Relaxed structures: RuAl

Films of RuAl with (001) faces were cut to different thicknesses. Each has the bulk's composition, and bare surfaces. The in-plane lattice was held at the bulk's, and all atoms relaxed.

The (001) surface of RuAl (P213), 4.8 Å film, relaxed in LDA (GPAW):
8
Lattice="4.7541 0 0 0 4.7541 0 0 0 16.4055" pbc="T T F"
Al 3.59 0.797 6.593
Al 1.215 3.957 6.593
Ru 1.21 1.6 7.367
Ru 3.589 3.154 7.367
Ru 3.542 0.777 9.038
Ru 1.167 3.978 9.038
Al 1.162 1.58 9.813
Al 3.541 3.175 9.813

The (001) surface of RuAl (P213), 7.1 Å film, relaxed in LDA (GPAW):
12
Lattice="4.7541 0 0 0 4.7541 0 0 0 18.7851" pbc="T T F"
Al 1.811 4.069 6.588
Ru 4.138 3.166 6.848
Al 4.014 0.8 7.355
Ru 1.706 1.714 7.49
Ru 0.588 4.077 8.871
Al 2.979 3.11 9.068
Al 0.602 1.644 9.718
Ru 2.965 0.677 9.914
Ru 4.083 3.04 11.295
Al 1.637 3.954 11.43
Ru 1.761 1.588 11.937
Al 4.188 0.685 12.197

The (001) surface of RuAl (P213), 9.5 Å film, relaxed in LDA (GPAW):
16
Lattice="4.7541 0 0 0 4.7541 0 0 0 21.1646" pbc="T T F"
Al 1.818 4.083 6.572
Ru 4.149 3.145 6.826
Al 3.971 0.78 7.431
Ru 1.656 1.715 7.455
Ru 0.602 4.027 8.872
Al 2.988 3.053 9.039
Al 0.708 1.581 9.796
Ru 3 0.633 9.927
Ru 4.131 3.01 11.238
Al 1.669 3.958 11.369
Al 4.143 0.676 12.126
Ru 1.775 1.65 12.293
Al 3.16 3.157 13.734
Ru 0.721 4.092 13.71
Ru 2.982 0.768 14.338
Al 0.559 1.706 14.592
